Relaxed structures from a DFT study of P on Se's site in InSe (R3m)

They can include metastable forms and reference structures, such as a clean host or a free molecule. Learned potentials proposed many of the starting structures, and made any amorphous part.

A periodic cell (In24PSe23, charge -1), relaxed in r2SCAN+rVV10:
48
Lattice="-8.0384 2.3205 -8.4174 -2.0096 -8.1217 -8.4174 -10.048 1.1602 8.4174" pbc="T T T"
In -10.045 -5.805 -14.035
Se -10.042 -3.474 -12.782
P -10.059 -5.803 -9.867
Se -6.028 -5.799 -9.702
Se -12.066 -2.316 -9.704
Se -8.039 -2.321 -9.707
In -11.91 -4.717 -8.528
In -8.197 -4.729 -8.533
In -16.066 -4.643 -8.425
In -4.035 -4.644 -8.432
In -10.052 -1.171 -8.443
In -6.046 -1.167 -8.435
In -8.039 2.314 -8.413
In -12.042 -4.642 -5.732
In -8.044 -4.648 -5.733
In -10.048 -1.162 -5.651
In -16.073 -4.647 -5.639
In -4.021 -4.642 -5.646
In -14.056 -1.156 -5.646
In -6.031 -1.164 -5.648
Se -14.041 -5.795 -4.392
Se -10.043 -5.807 -4.408
Se -6.038 -5.799 -4.39
Se -16.07 -2.319 -4.372
Se -12.052 -2.338 -4.384
Se -8.036 -2.339 -4.388
Se -4.011 -2.318 -4.377
Se -14.077 1.17 -4.389
Se -10.051 1.155 -4.361
Se -6.019 1.152 -4.355
Se -12.056 -4.648 -1.27
Se -8.035 -4.643 -1.284
Se -14.076 -1.161 -1.288
Se -10.05 -1.168 -1.292
Se -6.031 -1.171 -1.29
Se -2.001 -1.156 -1.283
Se -16.079 2.327 -1.277
Se -12.062 2.326 -1.279
In -8.037 0.17 -0.12
In -10.04 -3.47 -0.015
In -6.024 -3.478 -0.012
In -12.053 0 -0.031
In -4.031 -0.001 -0.031
In -8.038 0.003 2.68
In -10.044 -3.472 2.771
In -12.049 0.003 2.758
In -4.019 -0.004 2.761
Se -10.032 -1.146 4.031

A periodic cell (In24PSe23, charge +1), relaxed in r2SCAN+rVV10:
48
Lattice="-8.0384 2.3205 -8.4174 -2.0096 -8.1217 -8.4174 -10.048 1.1602 8.4174" pbc="T T T"
In -10.057 -5.793 -14.115
Se -10.086 -3.499 -12.811
P -10.717 -5.972 -9.972
Se -8.086 -2.295 -9.757
Se -6.257 -5.729 -9.684
Se -12.068 -2.234 -9.715
In -4.109 -4.604 -8.501
In -6.042 -1.185 -8.452
In -10.057 -1.043 -8.507
In -8.314 -4.567 -8.403
In -16.289 -4.541 -8.25
In -11.602 -4.266 -8.112
In -4.032 -4.642 -5.71
In -10.06 -1.176 -5.722
In -6.045 -1.184 -5.67
In -8.095 -4.675 -5.593
In -18.091 -1.208 -5.616
In -14.063 -1.136 -5.63
In -16.049 -4.672 -5.462
In -11.984 -4.56 -5.391
Se -10.049 1.139 -4.474
Se -6.024 -5.807 -4.425
Se -8.062 -2.323 -4.404
Se -4.014 -2.328 -4.419
Se -6.077 1.137 -4.373
Se -14.073 1.196 -4.4
Se -14.018 -5.854 -4.346
Se -10.023 -5.872 -4.268
Se -16.051 -2.314 -4.328
Se -12.044 -2.195 -4.281
Se -2.042 -1.071 -1.362
Se -7.998 -4.733 -1.289
Se -12.116 -4.637 -1.319
Se -10.014 -1.377 -1.301
Se -14.021 -1.076 -1.302
Se -6.088 -1.148 -1.311
Se -11.034 2.228 -1.275
Se -16.041 2.313 -1.297
In -12.089 -6.946 -0.061
In -4.088 0.035 -0.063
In -8.129 0.069 -0.112
In -10.069 -3.61 0.019
In -6.049 -3.446 0.003
In -11.894 -0.074 -0.037
In -12.031 -0.043 2.747
In -8.048 0.004 2.691
In -4.034 -0.004 2.711
Se -10.019 -1.187 4.023

A periodic cell (In24PSe23, atomic moments summing to 0.7 μB), relaxed in r2SCAN+rVV10:
48
Lattice="-8.0384 2.3205 -8.4174 -2.0096 -8.1217 -8.4174 -10.048 1.1602 8.4174" pbc="T T T"
In -10.054 -5.811 -14.038
Se -10.046 -3.493 -12.768
P -10.05 -5.819 -9.815
Se -6.01 -5.809 -9.707
Se -12.064 -2.321 -9.71
Se -8.027 -2.308 -9.706
In -11.939 -4.717 -8.554
In -8.159 -4.715 -8.559
In -10.053 -1.163 -8.457
In -16.072 -4.646 -8.421
In -14.061 -1.173 -8.426
In -8.041 2.308 -8.419
In -12.051 -4.649 -5.742
In -8.03 -4.642 -5.744
In -10.051 -1.159 -5.656
In -16.078 -4.654 -5.627
In -4.013 -4.65 -5.642
In -14.055 -1.171 -5.64
In -6.027 -1.157 -5.642
Se -10.038 -5.812 -4.451
Se -14.038 -5.802 -4.396
Se -6.043 -5.805 -4.403
Se -12.046 -2.354 -4.392
Se -16.073 -2.327 -4.368
Se -8.039 -2.343 -4.405
Se -4.013 -2.325 -4.378
Se -10.049 1.149 -4.351
Se -14.075 1.158 -4.394
Se -6.035 1.154 -4.345
Se -12.05 -4.66 -1.28
Se -8.037 -4.65 -1.278
Se -14.071 -1.167 -1.287
Se -10.057 -1.191 -1.289
Se -6.021 -1.188 -1.291
Se -1.996 -1.157 -1.301
Se -16.077 2.331 -1.282
Se -12.077 2.32 -1.289
In -8.036 0.117 -0.136
In -14.065 -3.491 -0.019
In -10.047 -3.492 -0.01
In -16.078 0.006 -0.02
In -12.053 -0.003 -0.035
In -4.02 -0.012 -0.037
In -8.031 -0.015 2.683
In -10.051 -3.486 2.782
In -12.054 -0.004 2.76
In -4.013 -0.014 2.761
Se -10.029 -1.153 4.021

A periodic cell (In24PSe23, charge -1), relaxed in r2SCAN+rVV10:
48
Lattice="-8.0384 2.3205 -8.4174 -2.0096 -8.1217 -8.4174 -10.048 1.1602 8.4174" pbc="T T T"
In -10.044 -5.789 -14.093
Se -10.031 -3.466 -12.835
Se -10.058 -5.792 -9.689
Se -6.048 -5.791 -9.717
Se -12.053 -2.335 -9.708
Se -8.049 -2.327 -9.724
In -16.078 -4.641 -8.484
In -12.059 -4.641 -8.357
In -8.049 -4.632 -8.381
In -10.049 -1.166 -8.438
In -16.06 -4.635 -5.694
In -4.029 -4.636 -5.677
In -6.042 -1.174 -5.665
In -14.062 -1.144 -5.694
In -11.904 -4.717 -5.554
In -8.188 -4.717 -5.58
In -10.044 -1.163 -5.648
Se -14.076 -5.794 -4.4
Se -6.021 -5.787 -4.407
Se -16.077 -2.312 -4.426
Se -12.071 -2.303 -4.404
Se -8.032 -2.315 -4.384
Se -4.011 -2.316 -4.403
Se -14.063 1.157 -4.407
Se -10.04 1.176 -4.402
Se -6.017 1.17 -4.416
P -10.038 -5.802 -4.242
Se -12.068 -4.639 -1.338
Se -8.039 -4.644 -1.349
Se -14.077 -1.155 -1.313
Se -2.015 -1.164 -1.306
Se -10.038 -1.137 -1.313
Se -6.043 -1.148 -1.311
Se -16.083 2.31 -1.321
Se -12.036 2.334 -1.307
In -10.049 -3.475 -0.078
In -6.036 -3.48 -0.058
In -14.07 -3.481 -0.045
In -16.094 -0.007 -0.033
In -12.059 0.009 -0.047
In -8.038 0.01 0.036
In -4.03 0.002 -0.037
In -10.042 -3.46 2.708
In -12.051 0.014 2.741
In -4.028 0.013 2.753
In -8.03 0.178 2.837
Se -10.041 -1.163 3.991
In -10.048 1.164 8.367

A periodic cell (In24PSe23, charge +1), relaxed in r2SCAN+rVV10:
48
Lattice="-8.0384 2.3205 -8.4174 -2.0096 -8.1217 -8.4174 -10.048 1.1602 8.4174" pbc="T T T"
In -10.085 -5.788 -14.074
Se -10.103 -3.506 -12.768
Se -10.063 -5.888 -9.796
Se -12.072 -2.251 -9.812
Se -6.011 -5.795 -9.691
Se -8.058 -2.319 -9.7
In -16.07 -4.666 -8.661
In -8.103 -4.686 -8.553
In -12.016 -4.589 -8.615
In -10.078 -1.114 -8.483
In -6.034 -1.174 -8.428
In -4.066 -4.611 -8.337
In -16.317 -4.5 -5.883
In -11.591 -4.335 -5.901
In -8.204 -4.536 -5.743
In -18.086 -1.311 -5.651
In -14.067 -1.146 -5.686
In -10.055 -1.021 -5.689
In -4.098 -4.583 -5.551
In -6.005 -1.153 -5.648
Se -6.234 -5.751 -4.398
Se -15.993 -2.431 -4.36
Se -8.083 -2.263 -4.405
Se -12.017 -2.221 -4.4
Se -14.093 1.163 -4.39
Se -10.072 1.238 -4.353
Se -5.984 1.191 -4.391
Se -13.05 -5.971 -4.298
Se -3.965 -2.216 -4.337
P -10.72 -6.01 -4.09
Se -8.055 -4.624 -1.368
Se -14.061 -1.165 -1.255
Se -10.033 -1.187 -1.255
Se -6.066 -1.137 -1.279
Se -2.023 -1.111 -1.329
Se -16.138 2.288 -1.331
Se -12.019 2.254 -1.309
Se -12.108 -4.589 -1.212
In -6.044 -3.477 -0.06
In -12.083 -6.943 -0.026
In -10.04 -3.514 -0.009
In -12.037 -0.053 0.029
In -4.04 -0.002 -0.02
In -8.057 -0.015 0.071
In -11.871 -0.094 2.81
In -4.07 0.035 2.76
In -8.128 0.054 2.871
Se -9.993 -1.411 4.082

A periodic cell (In64PSe63, atomic moments summing to 0.6 μB), relaxed in r2SCAN+rVV10:
128
Lattice="-16.0767 0 0 -8.0384 -13.9229 0 -8.0384 -4.641 16.8348" pbc="T T T"
In -24.115 -13.925 2.783
In -20.101 -13.923 2.781
In -16.079 -13.92 2.769
In -12.057 -13.924 2.78
In -22.109 -10.445 2.782
In -18.088 -10.439 2.77
In -14.072 -10.44 2.77
In -10.047 -10.444 2.782
In -20.095 -6.96 2.769
In -16.081 -6.959 2.77
In -12.061 -6.959 2.769
In -8.041 -6.958 2.767
In -18.087 -3.48 2.781
In -14.069 -3.478 2.781
In -10.049 -3.482 2.767
In -6.032 -3.481 2.767
Se -20.095 -11.602 4.046
Se -16.08 -11.602 4.04
Se -12.063 -11.601 4.042
Se -18.089 -8.122 4.043
Se -14.071 -8.121 4.04
Se -10.05 -8.12 4.039
Se -6.032 -8.118 4.037
Se -16.078 -4.644 4.048
Se -12.056 -4.643 4.042
Se -8.04 -4.641 4.039
Se -4.026 -4.642 4.041
Se -10.047 -1.162 4.038
Se -6.033 -1.162 4.038
Se -8.041 -11.612 4.062
Se -14.074 -1.158 4.062
Se -2.007 -1.157 4.06
Se -20.064 -13.928 7.111
Se -16.078 -13.926 7.117
Se -12.092 -13.927 7.109
Se -22.092 -10.415 7.11
Se -18.086 -10.444 7.124
Se -14.072 -10.444 7.119
Se -10.065 -10.415 7.112
Se -20.098 -6.963 7.119
Se -16.078 -6.968 7.12
Se -12.058 -6.964 7.119
Se -8.04 -6.954 7.112
Se -18.106 -3.511 7.109
Se -14.049 -3.512 7.115
Se -10.039 -3.489 7.113
Se -6.038 -3.487 7.117
P -24.117 -13.924 7.176
In -24.117 -16.188 8.275
In -26.074 -12.795 8.277
In -22.158 -12.794 8.275
In -18.081 -12.763 8.393
In -14.073 -12.761 8.392
In -20.092 -9.279 8.393
In -16.077 -9.283 8.393
In -12.066 -9.28 8.391
In -8.037 -9.279 8.371
In -18.087 -5.809 8.393
In -14.068 -5.813 8.392
In -10.048 -5.803 8.386
In -6.029 -5.804 8.386
In -12.051 -2.323 8.371
In -8.04 -2.319 8.387
In -4.021 -2.322 8.371
In -24.113 -16.263 11.093
In -26.143 -12.751 11.094
In -22.085 -12.751 11.092
In -28.136 -16.244 11.159
In -20.084 -16.245 11.159
In -16.075 -16.239 11.175
In -18.079 -12.761 11.178
In -14.07 -12.759 11.177
In -24.11 -9.274 11.159
In -20.092 -9.279 11.178
In -16.073 -9.28 11.183
In -12.062 -9.278 11.175
In -22.102 -5.802 11.174
In -18.084 -5.804 11.178
In -14.064 -5.809 11.177
In -10.046 -5.801 11.175
Se -24.113 -13.923 12.337
Se -20.107 -13.92 12.42
Se -12.044 -13.92 12.42
Se -22.108 -10.457 12.421
Se -10.043 -10.453 12.415
Se -8.036 -6.963 12.445
Se -18.075 -3.47 12.421
Se -14.072 -3.472 12.415
Se -10.047 -3.481 12.447
Se -6.025 -3.479 12.444
Se -16.075 -13.924 12.456
Se -18.085 -10.443 12.453
Se -14.065 -10.443 12.455
Se -20.095 -6.961 12.454
Se -16.075 -6.961 12.456
Se -12.053 -6.962 12.454
Se -28.14 -16.247 15.547
Se -24.12 -16.241 15.539
Se -20.1 -16.246 15.549
Se -26.127 -12.766 15.538
Se -22.114 -12.765 15.54
Se -18.094 -12.771 15.547
Se -14.07 -12.771 15.549
Se -24.12 -9.282 15.546
Se -20.104 -9.284 15.544
Se -16.081 -9.284 15.54
Se -12.058 -9.283 15.544
Se -18.094 -5.8 15.547
Se -14.069 -5.799 15.545
Se -16.081 -16.249 15.555
Se -22.111 -5.804 15.554
Se -10.051 -5.804 15.554
In -26.128 -15.082 16.814
In -22.112 -15.082 16.814
In -18.089 -15.086 16.822
In -14.07 -15.088 16.823
In -24.121 -11.603 16.815
In -20.103 -11.604 16.814
In -16.081 -11.603 16.812
In -12.057 -11.604 16.814
In -22.11 -8.125 16.824
In -18.09 -8.125 16.814
In -14.071 -8.124 16.813
In -10.051 -8.126 16.824
In -20.101 -4.642 16.823
In -16.081 -4.639 16.813
In -12.061 -4.644 16.822
In -8.041 -4.645 16.827

A periodic cell (In64PSe63, charge -1), relaxed in r2SCAN+rVV10:
128
Lattice="-16.0767 0 0 -8.0384 -13.9229 0 -8.0384 -4.641 16.8348" pbc="T T T"
In -8.041 -13.924 0.009
In -24.115 -13.923 2.8
In -20.098 -13.924 2.768
In -16.075 -13.923 2.761
In -12.058 -13.924 2.768
In -22.108 -10.442 2.767
In -18.087 -10.443 2.76
In -14.065 -10.444 2.76
In -10.045 -10.44 2.767
In -20.095 -6.96 2.76
In -16.077 -6.958 2.76
In -12.055 -6.96 2.761
In -8.039 -6.961 2.761
In -18.088 -3.48 2.768
In -14.066 -3.479 2.768
In -10.048 -3.482 2.762
In -6.028 -3.48 2.762
Se -20.094 -11.601 4.036
Se -16.077 -11.602 4.033
Se -12.058 -11.601 4.036
Se -8.038 -11.592 4.047
Se -18.085 -8.122 4.032
Se -14.067 -8.122 4.03
Se -10.048 -8.118 4.035
Se -6.028 -8.117 4.032
Se -16.077 -4.643 4.037
Se -12.055 -4.643 4.035
Se -8.037 -4.641 4.032
Se -4.022 -4.643 4.035
Se -14.058 -1.166 4.049
Se -10.044 -1.162 4.032
Se -6.032 -1.162 4.036
Se -2.02 -1.166 4.047
P -24.12 -13.924 6.98
Se -20.092 -13.919 7.122
Se -16.078 -13.92 7.127
Se -12.066 -13.92 7.123
Se -22.102 -10.438 7.12
Se -18.09 -10.442 7.129
Se -14.07 -10.443 7.126
Se -10.056 -10.433 7.121
Se -20.096 -6.963 7.126
Se -16.081 -6.961 7.125
Se -12.063 -6.963 7.128
Se -8.041 -6.957 7.118
Se -18.09 -3.487 7.12
Se -14.066 -3.491 7.12
Se -10.047 -3.483 7.119
Se -6.037 -3.484 7.121
In -24.115 -16.072 8.283
In -25.977 -12.845 8.285
In -22.26 -12.85 8.284
In -18.102 -12.77 8.393
In -14.055 -12.768 8.395
In -20.113 -9.29 8.393
In -16.078 -9.281 8.393
In -12.049 -9.291 8.394
In -8.039 -9.292 8.377
In -18.088 -5.785 8.392
In -14.073 -5.788 8.393
In -10.051 -5.801 8.388
In -6.03 -5.803 8.388
In -12.069 -2.314 8.376
In -8.043 -2.318 8.388
In -4.012 -2.315 8.377
In -24.117 -16.24 11.078
In -26.12 -12.763 11.08
In -22.106 -12.764 11.078
In -28.121 -16.234 11.163
In -20.104 -16.236 11.162
In -16.078 -16.24 11.173
In -18.098 -12.769 11.175
In -14.056 -12.767 11.177
In -24.114 -9.291 11.163
In -20.106 -9.288 11.175
In -16.076 -9.28 11.177
In -12.05 -9.287 11.175
In -22.104 -5.802 11.172
In -18.085 -5.789 11.174
In -14.069 -5.791 11.175
In -10.05 -5.8 11.173
Se -24.113 -13.923 12.392
Se -20.113 -13.918 12.434
Se -16.077 -13.92 12.445
Se -12.039 -13.916 12.434
Se -22.109 -10.46 12.432
Se -10.044 -10.458 12.43
Se -18.087 -10.443 12.444
Se -14.067 -10.443 12.447
Se -20.094 -6.962 12.444
Se -16.078 -6.96 12.447
Se -12.059 -6.961 12.445
Se -8.039 -6.965 12.439
Se -18.073 -3.469 12.433
Se -14.08 -3.468 12.428
Se -10.053 -3.477 12.439
Se -6.023 -3.477 12.435
Se -28.137 -16.246 15.541
Se -24.116 -16.244 15.537
Se -20.095 -16.246 15.54
Se -26.126 -12.764 15.537
Se -22.106 -12.764 15.54
Se -18.088 -12.766 15.541
Se -14.068 -12.765 15.543
Se -24.116 -9.28 15.542
Se -20.099 -9.282 15.542
Se -16.078 -9.282 15.542
Se -12.057 -9.282 15.541
Se -18.089 -5.801 15.544
Se -14.067 -5.801 15.542
Se -16.078 -16.252 15.554
Se -22.115 -5.798 15.554
Se -10.044 -5.798 15.554
In -26.125 -15.084 16.809
In -22.106 -15.085 16.809
In -18.089 -15.084 16.817
In -14.067 -15.086 16.817
In -24.117 -11.603 16.81
In -20.098 -11.604 16.812
In -16.079 -11.603 16.812
In -12.056 -11.603 16.811
In -22.108 -8.123 16.818
In -18.089 -8.123 16.813
In -14.067 -8.122 16.812
In -10.048 -8.124 16.817
In -20.098 -4.64 16.818
In -16.077 -4.639 16.811
In -12.06 -4.64 16.818

A periodic cell (In24PSe23, net moment 1 μB), relaxed in HSE06:
48
Lattice="-8.0384 2.3205 -8.4174 -2.0096 -8.1217 -8.4174 -10.048 1.1602 8.4174" pbc="T T T"
In -10.05 -5.811 -14.047
Se -10.046 -3.497 -12.789
P -10.05 -5.813 -9.737
Se -6.001 -5.815 -9.689
Se -12.065 -2.308 -9.693
Se -8.029 -2.299 -9.683
In -11.964 -4.701 -8.553
In -8.134 -4.704 -8.556
In -16.076 -4.649 -8.418
In -14.066 -1.174 -8.425
In -10.055 -1.162 -8.449
In -8.042 2.312 -8.419
In -12.05 -4.65 -5.742
In -8.034 -4.649 -5.747
In -10.047 -1.155 -5.658
In -16.079 -4.647 -5.632
In -4.01 -4.647 -5.644
In -14.062 -1.172 -5.646
In -6.024 -1.154 -5.643
Se -10.038 -5.811 -4.47
Se -14.04 -5.801 -4.425
Se -6.041 -5.803 -4.431
Se -12.045 -2.352 -4.424
Se -16.071 -2.327 -4.383
Se -8.035 -2.349 -4.435
Se -4.01 -2.323 -4.398
Se -14.078 1.16 -4.424
Se -10.045 1.154 -4.375
Se -6.031 1.157 -4.368
Se -12.053 -4.655 -1.259
Se -8.043 -4.652 -1.253
Se -14.072 -1.169 -1.265
Se -10.061 -1.195 -1.27
Se -6.014 -1.193 -1.274
Se -1.998 -1.16 -1.277
Se -16.079 2.326 -1.259
Se -12.086 2.313 -1.27
In -8.034 0.094 -0.138
In -14.067 -3.491 -0.014
In -10.05 -3.492 -0.005
In -16.077 0.001 -0.014
In -12.055 -0.006 -0.032
In -4.02 -0.013 -0.032
In -8.03 -0.008 2.677
In -10.05 -3.496 2.781
In -12.053 -0.006 2.755
In -4.012 -0.014 2.758
Se -10.022 -1.158 3.989

A periodic cell (In24PSe23, charge -1), relaxed in HSE06:
48
Lattice="-8.0384 2.3205 -8.4174 -2.0096 -8.1217 -8.4174 -10.048 1.1602 8.4174" pbc="T T T"
In -10.044 -5.804 -14.038
Se -10.041 -3.473 -12.806
P -10.06 -5.804 -9.844
Se -6.03 -5.8 -9.678
Se -12.067 -2.317 -9.681
Se -8.04 -2.321 -9.683
In -11.911 -4.718 -8.526
In -8.2 -4.73 -8.53
In -16.068 -4.644 -8.422
In -4.036 -4.644 -8.429
In -10.054 -1.172 -8.44
In -6.048 -1.168 -8.432
In -8.04 2.314 -8.41
In -12.041 -4.64 -5.734
In -8.043 -4.647 -5.735
In -10.047 -1.162 -5.654
In -6.03 -1.162 -5.65
In -16.072 -4.646 -5.642
In -4.02 -4.64 -5.649
In -14.054 -1.154 -5.649
Se -14.039 -5.794 -4.416
Se -10.041 -5.806 -4.432
Se -6.036 -5.799 -4.414
Se -16.068 -2.319 -4.396
Se -12.05 -2.337 -4.408
Se -8.034 -2.338 -4.412
Se -4.009 -2.317 -4.401
Se -14.075 1.171 -4.413
Se -10.048 1.156 -4.385
Se -6.018 1.153 -4.379
Se -8.037 -4.644 -1.26
Se -14.078 -1.162 -1.264
Se -10.051 -1.169 -1.268
Se -6.033 -1.172 -1.267
Se -2.003 -1.157 -1.259
Se -16.081 2.326 -1.254
Se -12.064 2.326 -1.255
Se -12.058 -4.649 -1.247
In -8.038 0.169 -0.118
In -10.042 -3.471 -0.012
In -6.025 -3.479 -0.009
In -12.055 -0.001 -0.028
In -4.033 -0.002 -0.028
In -8.037 0.005 2.678
In -10.043 -3.471 2.769
In -12.048 0.004 2.756
In -4.018 -0.003 2.758
Se -10.029 -1.146 4.007

A periodic cell (In24PSe23, charge +1), relaxed in HSE06:
48
Lattice="-8.0384 2.3205 -8.4174 -2.0096 -8.1217 -8.4174 -10.048 1.1602 8.4174" pbc="T T T"
In -10.053 -5.79 -14.112
Se -10.088 -3.494 -12.825
P -10.693 -5.972 -9.949
Se -6.248 -5.729 -9.679
Se -8.086 -2.292 -9.738
Se -12.064 -2.242 -9.704
In -4.106 -4.608 -8.5
In -10.061 -1.047 -8.502
In -8.287 -4.56 -8.396
In -16.331 -4.519 -8.238
In -11.623 -4.28 -8.118
In -4.033 -4.638 -5.709
In -10.062 -1.177 -5.718
In -6.041 -1.186 -5.672
In -8.111 -4.672 -5.584
In -18.092 -1.212 -5.621
In -14.061 -1.132 -5.63
In -16.047 -4.669 -5.456
In -11.974 -4.56 -5.391
Se -6.035 -5.806 -4.45
Se -10.047 1.142 -4.491
Se -14.011 -5.85 -4.363
Se -8.061 -2.319 -4.417
Se -4.007 -2.324 -4.435
Se -6.073 1.131 -4.391
Se -14.078 1.199 -4.412
Se -10.025 -5.881 -4.268
Se -16.049 -2.309 -4.344
Se -12.046 -2.196 -4.292
Se -8.002 -4.727 -1.276
Se -12.117 -4.642 -1.309
Se -10.014 -1.375 -1.299
Se -14.019 -1.082 -1.287
Se -6.095 -1.144 -1.293
Se -2.045 -1.072 -1.342
Se -11.013 2.198 -1.274
Se -16.049 2.321 -1.293
In -12.093 -6.946 -0.058
In -4.093 0.04 -0.064
In -8.138 0.065 -0.104
In -10.073 -3.605 0.013
In -6.044 -3.445 -0.001
In -11.889 -0.083 -0.036
In -16.086 -0.015 -0.038
In -12.023 -0.041 2.747
In -8.05 0.003 2.696
In -4.037 -0.009 2.71
Se -10.017 -1.194 4.008

A periodic cell (In24PSe23, net moment 1 μB), relaxed in DD-RSH-CAM:
48
Lattice="-8.0384 2.3205 -8.4174 -2.0096 -8.1217 -8.4174 -10.048 1.1602 8.4174" pbc="T T T"
In -10.05 -5.812 -14.039
Se -10.046 -3.498 -12.778
P -10.05 -5.813 -9.748
Se -5.999 -5.815 -9.7
Se -12.066 -2.306 -9.705
Se -8.029 -2.297 -9.695
In -11.969 -4.697 -8.563
In -8.129 -4.701 -8.566
In -10.056 -1.161 -8.459
In -16.077 -4.648 -8.427
In -12.05 -4.65 -5.731
In -8.034 -4.649 -5.736
In -16.079 -4.647 -5.623
In -4.009 -4.648 -5.634
In -18.088 -1.176 -5.627
In -14.061 -1.172 -5.636
In -10.047 -1.154 -5.648
In -6.023 -1.154 -5.633
Se -10.038 -5.811 -4.459
Se -14.04 -5.801 -4.414
Se -6.041 -5.803 -4.421
Se -12.045 -2.352 -4.413
Se -16.071 -2.327 -4.372
Se -8.035 -2.349 -4.424
Se -4.01 -2.323 -4.388
Se -14.078 1.16 -4.413
Se -10.044 1.154 -4.363
Se -6.031 1.158 -4.357
Se -12.053 -4.655 -1.27
Se -8.043 -4.652 -1.264
Se -14.072 -1.169 -1.276
Se -10.063 -1.196 -1.282
Se -6.012 -1.195 -1.286
Se -1.999 -1.16 -1.288
Se -16.079 2.326 -1.27
Se -12.088 2.313 -1.282
In -8.034 0.089 -0.148
In -14.066 -3.49 -0.022
In -10.05 -3.492 -0.014
In -6.028 -3.494 -0.016
In -16.076 0.002 -0.023
In -12.055 -0.006 -0.042
In -4.02 -0.013 -0.041
In -0.004 -0.009 -0.012
In -8.029 -0.008 2.688
In -12.053 -0.006 2.764
In -4.011 -0.014 2.768
Se -10.022 -1.158 3.999

A periodic cell (In24PSe23, charge -1), relaxed in DD-RSH-CAM:
48
Lattice="-8.0384 2.3205 -8.4174 -2.0096 -8.1217 -8.4174 -10.048 1.1602 8.4174" pbc="T T T"
In -10.044 -5.804 -14.029
Se -10.04 -3.473 -12.795
P -10.06 -5.804 -9.855
Se -6.03 -5.799 -9.688
Se -12.067 -2.317 -9.692
Se -8.041 -2.321 -9.694
In -11.911 -4.718 -8.535
In -8.2 -4.73 -8.54
In -16.068 -4.644 -8.431
In -4.036 -4.644 -8.438
In -10.054 -1.172 -8.45
In -6.048 -1.168 -8.442
In -8.04 2.314 -8.42
In -12.041 -4.641 -5.724
In -8.042 -4.647 -5.726
In -16.071 -4.646 -5.632
In -4.019 -4.641 -5.639
In -14.054 -1.155 -5.639
In -10.047 -1.162 -5.644
In -6.03 -1.162 -5.641
Se -14.039 -5.794 -4.405
Se -10.041 -5.806 -4.421
Se -6.036 -5.799 -4.404
Se -16.068 -2.319 -4.386
Se -12.05 -2.337 -4.397
Se -8.034 -2.339 -4.401
Se -4.009 -2.317 -4.39
Se -14.075 1.171 -4.402
Se -10.048 1.156 -4.375
Se -6.018 1.153 -4.368
Se -12.058 -4.649 -1.258
Se -8.037 -4.644 -1.271
Se -14.078 -1.162 -1.275
Se -10.051 -1.169 -1.278
Se -6.033 -1.172 -1.278
Se -2.003 -1.157 -1.27
Se -16.081 2.326 -1.264
Se -12.064 2.326 -1.266
In -8.038 0.169 -0.127
In -10.042 -3.471 -0.022
In -6.025 -3.479 -0.018
In -12.055 -0.001 -0.037
In -4.033 -0.002 -0.037
In -8.037 0.005 2.687
In -10.043 -3.471 2.778
In -12.047 0.004 2.766
In -4.017 -0.003 2.768
Se -10.029 -1.146 4.018

A periodic cell (In24PSe23, charge +1), relaxed in DD-RSH-CAM:
48
Lattice="-8.0384 2.3205 -8.4174 -2.0096 -8.1217 -8.4174 -10.048 1.1602 8.4174" pbc="T T T"
In -10.051 -5.79 -14.104
Se -10.088 -3.495 -12.815
P -10.697 -5.969 -9.965
Se -6.247 -5.728 -9.689
Se -8.085 -2.294 -9.747
Se -12.066 -2.241 -9.714
In -10.062 -1.045 -8.513
In -8.289 -4.564 -8.407
In -16.318 -4.527 -8.248
In -11.628 -4.277 -8.122
In -4.033 -4.639 -5.7
In -10.062 -1.181 -5.71
In -6.041 -1.186 -5.663
In -8.109 -4.671 -5.575
In -18.092 -1.211 -5.612
In -14.061 -1.131 -5.621
In -16.049 -4.668 -5.447
In -11.976 -4.56 -5.378
Se -10.046 1.139 -4.485
Se -14.014 -5.852 -4.352
Se -6.034 -5.806 -4.439
Se -8.06 -2.319 -4.406
Se -4.007 -2.324 -4.425
Se -6.074 1.131 -4.38
Se -14.077 1.199 -4.401
Se -10.023 -5.88 -4.259
Se -16.049 -2.308 -4.334
Se -12.046 -2.196 -4.28
Se -2.046 -1.07 -1.354
Se -8.002 -4.73 -1.285
Se -12.118 -4.641 -1.318
Se -10.015 -1.373 -1.308
Se -14.02 -1.081 -1.296
Se -6.095 -1.143 -1.304
Se -11.012 2.202 -1.283
Se -16.046 2.322 -1.302
In -12.093 -6.947 -0.069
In -14.155 -3.448 -0.091
In -4.093 0.04 -0.074
In -8.138 0.064 -0.113
In -10.072 -3.605 0.004
In -6.046 -3.445 -0.011
In -11.891 -0.08 -0.045
In -16.086 -0.015 -0.047
In -8.05 0.003 2.706
In -4.038 -0.008 2.718
In -12.023 -0.041 2.756
Se -10.017 -1.193 4.019
